Crystal record: WMoPt2 (I4/mmm)

WMoPt2 was built from WMoRh2 (I4/mmm) by replacing Rh by Pt.

Method
r2SCAN: meta-GGA DFT (our DFT code), gave the structure
PBEsol: plane-wave DFT (our DFT code), relaxed for itself

Computing times, on virtual CPUs of a shared AMD EPYC server
Method | k-points | One run
r2SCAN (our DFT code) | 13×13×13 | 46 s on 1 CPU
PBEsol (our DFT code) | 13×13×13 | 27 s on 1 CPU
LAK (VASP) | 13×13×13 | not given
rMS-RPBEl (VASP) | 13×13×13 | not given
HSE06 (our DFT code) | 11×11×11 | 38 s on 8 CPUs
RPA@r2SCAN (VASP) | n/a | not given
PBEsol+DMFT (w2dynamics) | 16×16×16 | not given
One run is the wall time to compute the 4-atom cell from scratch, at fixed geometry with those k-points, plus any analysis of its bands, orbitals and charges, which differs between methods. The RPA's time for a cell covers about twenty starts of its program, on the primitive cell and several k-meshes, which count as one run. DMFT's k-points and times are for primitive cells, which can have fewer atoms, and one run covers its bands and all the iterations of its loop.

The plasma energy is the unscreened one, from the bands' slopes on the Fermi surface, which was sampled on a fine grid of its own, and not on the k-mesh. It is not the plasmon's energy, which is shifted by transitions between bands. Among metals that have been measured, Drude fits to optical data mostly come within 10% of such values for simple and noble metals. They are up to about 40% lower for transition metals and their compounds, and lower still for strongly correlated ones. The mean over directions is a root mean square. Spin-orbit coupling can matter with Pt and W: in tests on metals with 5d elements, it lowered the plasma energy by 5% typically and 17% at most. The resistivity is only the part that phonons cause in a perfect, ordered crystal, by the Boltzmann equation with harmonic phonons and no thermal expansion. In tests, half of 74 compounds measured 1.1 to 2 times r2SCAN's value, or 1.2 to 2.1 times PBEsol's, in part from their defects. A quarter measured more, carbides often several times as much, and a few about a third less than was computed. Spin-orbit coupling is left out, and can matter with Pt or W: in tests with Ta, W, Re, Ir and Pt, leaving it out put the resistivity 4 to 36% low. The mean over directions is the inverse of the mean conductivity, and is near a polycrystal's value.

Structure
The crystal is tetragonal (I4/mmm). Its primitive cell in fractional coordinates:
a, b, c = 4.943, 4.943, 4.943 Å; α, β, γ = 134.32°, 134.32°, 66.6°
Mo 0.5 0.5 0
Pt 0.75 0.25 0.5
Pt 0.25 0.75 0.5
W 0 0 0

Stability
At 0 K, r2SCAN finds no imaginary vibration in a supercell of 500 atoms. The RPA's numerical error is about 5 meV per atom in a crystal with a clear gap and 15 in one without, or at times three times that, so it doesn't resolve smaller differences. In RPA@r2SCAN (VASP), at the r2SCAN geometry, this crystal's formation energy from the elements is −0.247 eV/atom.

Properties
Method | Formation energy (eV/atom) | Volume per atom (Å³) | Resistivity from phonons at 300 K (mean over directions), in μΩ cm | Drude plasma energy (mean over directions), in eV
r2SCAN | −0.228 | 15.21 | 29.3 | 5.17
PBEsol | −0.256 | 14.99 | 25.6 | 4.83

It has no band gap in r2SCAN, and the states at the Fermi level are mainly Pt d, Mo d and W d. It has none in HSE06 either. Dynamical mean-field theory (PBEsol+DMFT in w2dynamics; U = 3.2 eV and J = 0.53 eV on Mo d) describes the paramagnet at 600 K. Such results depend on U and J. The paramagnet is a Fermi liquid. It has a mass enhancement of 1.1 and no large unscreened d moment.